Relaxed structures: Sn2SeSO10

Hydrostatic pressure was applied to Sn2SeSO10. The atoms and the lattice relaxed at each pressure.

Sn2SeSO10 (C2), relaxed in HSE06 (VASP):
{"group": "C2", "cell": {"a": 7.041, "b": 8.561, "c": 7.149, "beta": 115.27}, "sites": [["O", "2a", 0, 0.0811, 0], ["O", "2b", 0, 0.9184, 0.5], ["O", "4c", 0.0813, 0.7667, 0.8819], ["O", "4c", 0.0994, 0.2231, 0.3752], ["O", "4c", 0.1691, 0.5697, 0.1429], ["O", "4c", 0.1817, 0.443, 0.667], ["S", "2a", 0, 0.6687, 0], ["Se", "2b", 0, 0.3319, 0.5], ["Sn", "4c", 0.0042, 0.9974, 0.7534]]}

Sn2SeSO10 (C2), at 1.5 GPa, relaxed in HSE06 (VASP):
{"group": "C2", "cell": {"a": 6.965, "b": 8.476, "c": 7.105, "beta": 114.92}, "sites": [["O", "2a", 0, 0.0844, 0], ["O", "2b", 0, 0.9157, 0.5], ["O", "4c", 0.0862, 0.7664, 0.8845], ["O", "4c", 0.1053, 0.2231, 0.3788], ["O", "4c", 0.168, 0.5678, 0.1458], ["O", "4c", 0.1802, 0.4445, 0.671], ["S", "2a", 0, 0.6677, 0], ["Se", "2b", 0, 0.3331, 0.5], ["Sn", "4c", 0.0043, 0.9976, 0.7535]]}

Sn2SeSO10 (C2), at 1.5 GPa, relaxed in PBEsol (VASP):
{"group": "C2", "cell": {"a": 6.912, "b": 8.504, "c": 7.076, "beta": 114.83}, "sites": [["O", "2a", 0, 0.0921, 0], ["O", "2b", 0, 0.9084, 0.5], ["O", "4c", 0.0974, 0.769, 0.8898], ["O", "4c", 0.1194, 0.22, 0.3866], ["O", "4c", 0.1669, 0.5691, 0.154], ["O", "4c", 0.1787, 0.4432, 0.6818], ["S", "2a", 0, 0.6701, 0], ["Se", "2b", 0, 0.3309, 0.5], ["Sn", "4c", 0.0039, 0.998, 0.7531]]}

Sn2SeSO10 (C2), at 1.5 GPa, relaxed in r2SCAN (VASP):
{"group": "C2", "cell": {"a": 6.915, "b": 8.458, "c": 7.094, "beta": 114.72}, "sites": [["O", "2a", 0, 0.0892, 0], ["O", "2b", 0, 0.9117, 0.5], ["O", "4c", 0.0931, 0.7674, 0.888], ["O", "4c", 0.1139, 0.2218, 0.3837], ["O", "4c", 0.167, 0.5673, 0.1505], ["O", "4c", 0.179, 0.4446, 0.6774], ["S", "2a", 0, 0.6682, 0], ["Se", "2b", 0, 0.3328, 0.5], ["Sn", "4c", 0.0043, 0.9979, 0.7535]]}

Sn2SeSO10 (C2), at 3 GPa, relaxed in HSE06 (VASP):
{"group": "C2", "cell": {"a": 6.897, "b": 8.4, "c": 7.063, "beta": 114.59}, "sites": [["O", "2a", 0, 0.0876, 0], ["O", "2b", 0, 0.9133, 0.5], ["O", "4c", 0.0906, 0.7663, 0.8868], ["O", "4c", 0.1107, 0.2231, 0.3823], ["O", "4c", 0.1669, 0.5661, 0.1484], ["O", "4c", 0.1788, 0.4458, 0.6746], ["S", "2a", 0, 0.6667, 0], ["Se", "2b", 0, 0.3342, 0.5], ["Sn", "4c", 0.0043, 0.9978, 0.7535]]}

Sn2SeSO10 (C2), at 3 GPa, relaxed in PBEsol (VASP):
{"group": "C2", "cell": {"a": 6.85, "b": 8.412, "c": 7.03, "beta": 114.48}, "sites": [["O", "2a", 0, 0.0954, 0], ["O", "2b", 0, 0.9059, 0.5], ["O", "4c", 0.1012, 0.7684, 0.8917], ["O", "4c", 0.1243, 0.2203, 0.3898], ["O", "4c", 0.1657, 0.5666, 0.1561], ["O", "4c", 0.1772, 0.4452, 0.685], ["S", "2a", 0, 0.6686, 0], ["Se", "2b", 0, 0.3326, 0.5], ["Sn", "4c", 0.0038, 0.9982, 0.7531]]}

Sn2SeSO10 (C2), at 3 GPa, relaxed in r2SCAN (VASP):
{"group": "C2", "cell": {"a": 6.855, "b": 8.37, "c": 7.051, "beta": 114.37}, "sites": [["O", "2a", 0, 0.0925, 0], ["O", "2b", 0, 0.9092, 0.5], ["O", "4c", 0.0968, 0.7669, 0.8898], ["O", "4c", 0.1186, 0.2221, 0.3868], ["O", "4c", 0.1659, 0.565, 0.1526], ["O", "4c", 0.1775, 0.4465, 0.6806], ["S", "2a", 0, 0.6667, 0], ["Se", "2b", 0, 0.3344, 0.5], ["Sn", "4c", 0.0042, 0.9981, 0.7535]]}

Sn2SeSO10 (C2), at 4.5 GPa, relaxed in HSE06 (VASP):
{"group": "C2", "cell": {"a": 6.838, "b": 8.324, "c": 7.024, "beta": 114.27}, "sites": [["O", "2a", 0, 0.0906, 0], ["O", "2b", 0, 0.911, 0.5], ["O", "4c", 0.0944, 0.766, 0.8887], ["O", "4c", 0.1155, 0.2231, 0.3853], ["O", "4c", 0.1659, 0.5642, 0.1506], ["O", "4c", 0.1773, 0.4473, 0.6778], ["S", "2a", 0, 0.6657, 0], ["Se", "2b", 0, 0.3354, 0.5], ["Sn", "4c", 0.0043, 0.998, 0.7536]]}

Sn2SeSO10 (C2), at 4.5 GPa, relaxed in PBEsol (VASP):
{"group": "C2", "cell": {"a": 6.799, "b": 8.32, "c": 6.987, "beta": 114.14}, "sites": [["O", "2a", 0, 0.0987, 0], ["O", "2b", 0, 0.9035, 0.5], ["O", "4c", 0.1044, 0.7678, 0.8932], ["O", "4c", 0.1285, 0.2207, 0.3927], ["O", "4c", 0.1646, 0.5639, 0.1579], ["O", "4c", 0.1757, 0.4474, 0.6878], ["S", "2a", 0, 0.6668, 0], ["Se", "2b", 0, 0.3345, 0.5], ["Sn", "4c", 0.0037, 0.9985, 0.7531]]}

Sn2SeSO10 (C2), at 4.5 GPa, relaxed in r2SCAN (VASP):
{"group": "C2", "cell": {"a": 6.806, "b": 8.286, "c": 7.012, "beta": 114.06}, "sites": [["O", "2a", 0, 0.0956, 0], ["O", "2b", 0, 0.907, 0.5], ["O", "4c", 0.0998, 0.7663, 0.8912], ["O", "4c", 0.1228, 0.2224, 0.3896], ["O", "4c", 0.1649, 0.5625, 0.1543], ["O", "4c", 0.1761, 0.4484, 0.6834], ["S", "2a", 0, 0.6651, 0], ["Se", "2b", 0, 0.3361, 0.5], ["Sn", "4c", 0.0041, 0.9984, 0.7535]]}

Sn2SeSO10 (C2), at 6 GPa, relaxed in HSE06 (VASP):
{"group": "C2", "cell": {"a": 6.786, "b": 8.251, "c": 6.986, "beta": 113.98}, "sites": [["O", "2a", 0, 0.0936, 0], ["O", "2b", 0, 0.9088, 0.5], ["O", "4c", 0.0977, 0.7657, 0.8904], ["O", "4c", 0.1198, 0.2232, 0.3882], ["O", "4c", 0.1649, 0.5623, 0.1525], ["O", "4c", 0.176, 0.4487, 0.6806], ["S", "2a", 0, 0.6645, 0], ["Se", "2b", 0, 0.3367, 0.5], ["Sn", "4c", 0.0041, 0.9982, 0.7536]]}

Sn2SeSO10 (C2), at 6 GPa, relaxed in PBEsol (VASP):
{"group": "C2", "cell": {"a": 6.758, "b": 8.231, "c": 6.947, "beta": 113.85}, "sites": [["O", "2a", 0, 0.102, 0], ["O", "2b", 0, 0.9012, 0.5], ["O", "4c", 0.1069, 0.767, 0.8944], ["O", "4c", 0.1323, 0.2212, 0.3954], ["O", "4c", 0.1637, 0.5611, 0.1593], ["O", "4c", 0.1745, 0.4496, 0.6904], ["S", "2a", 0, 0.6649, 0], ["Se", "2b", 0, 0.3365, 0.5], ["Sn", "4c", 0.0035, 0.9987, 0.7531]]}

Sn2SeSO10 (C2), at 6 GPa, relaxed in r2SCAN (VASP):
{"group": "C2", "cell": {"a": 6.764, "b": 8.206, "c": 6.974, "beta": 113.78}, "sites": [["O", "2a", 0, 0.0987, 0], ["O", "2b", 0, 0.9049, 0.5], ["O", "4c", 0.1023, 0.7658, 0.8925], ["O", "4c", 0.1265, 0.2227, 0.3922], ["O", "4c", 0.164, 0.5602, 0.1557], ["O", "4c", 0.1749, 0.4502, 0.6859], ["S", "2a", 0, 0.6636, 0], ["Se", "2b", 0, 0.3378, 0.5], ["Sn", "4c", 0.0039, 0.9986, 0.7535]]}
